Relaxed structures: InAlAsBi

In InAlAsBi, a fraction x of the As atoms was replaced by P. Every composition used one cell of 12 atoms with 3 of these sites, and the atoms and the lattice relaxed.

InAlAsBi (Cm), relaxed in PBE:
{"group": "Cm", "cell": {"a": 7.736, "b": 4.466, "c": 7.7, "beta": 109.55}, "sites": [["Al", "2a", 0.1183, 0.5, 0.8546], ["As", "2a", 0.0043, 0.5, 0.5132], ["Bi", "2a", 0.496, 0.5, 0.988], ["In", "2a", 0.1314, 0, 0.3942]]}

InAlAsBi (Cm), relaxed in r2SCAN+rVV10:
{"group": "Cm", "cell": {"a": 7.611, "b": 4.394, "c": 7.579, "beta": 109.54}, "sites": [["Al", "2a", 0.1183, 0.5, 0.8549], ["As", "2a", 0.004, 0.5, 0.5122], ["Bi", "2a", 0.4963, 0.5, 0.9891], ["In", "2a", 0.1313, 0, 0.3938]]}

In3Al3As2PBi3 (Cm), relaxed in r2SCAN+rVV10:
{"group": "Cm", "cell": {"a": 7.569, "b": 13.111, "c": 7.536, "beta": 109.54}, "sites": [["Al", "2a", 0.4485, 0.5, 0.8456], ["Al", "4b", 0.4519, 0.1668, 0.8558], ["As", "4b", 0.3374, 0.1671, 0.5118], ["Bi", "2a", 0.3285, 0, 0.9894], ["Bi", "4b", 0.3304, 0.3345, 0.9893], ["In", "2a", 0.4718, 0, 0.3966], ["In", "4b", 0.4622, 0.3374, 0.3959], ["P", "2a", 0.3373, 0.5, 0.5127]]}

In3Al3AsP2Bi3 (Cm), relaxed in r2SCAN+rVV10:
{"group": "Cm", "cell": {"a": 7.527, "b": 13.039, "c": 7.494, "beta": 109.54}, "sites": [["Al", "2a", 0.2856, 0, 0.8567], ["Al", "4b", 0.2821, 0.3334, 0.8465], ["As", "2a", 0.1708, 0, 0.5114], ["Bi", "2a", 0.1645, 0.5, 0.9896], ["Bi", "4b", 0.1625, 0.1679, 0.9896], ["In", "2a", 0.2931, 0.5, 0.3981], ["In", "4b", 0.3027, 0.1707, 0.3986], ["P", "4b", 0.1706, 0.3338, 0.5124]]}

InAlPBi (Cm), relaxed in PBE:
{"group": "Cm", "cell": {"a": 7.592, "b": 4.383, "c": 7.561, "beta": 109.54}, "sites": [["Al", "2a", 0.1155, 0.5, 0.8465], ["Bi", "2a", 0.4963, 0.5, 0.9889], ["In", "2a", 0.1338, 0, 0.4014], ["P", "2a", 0.0044, 0.5, 0.5132]]}

InAlPBi (Cm), relaxed in r2SCAN+rVV10:
{"group": "Cm", "cell": {"a": 7.486, "b": 4.322, "c": 7.455, "beta": 109.55}, "sites": [["Al", "2a", 0.1158, 0.5, 0.8474], ["Bi", "2a", 0.4966, 0.5, 0.9899], ["In", "2a", 0.1336, 0, 0.4006], ["P", "2a", 0.004, 0.5, 0.5121]]}
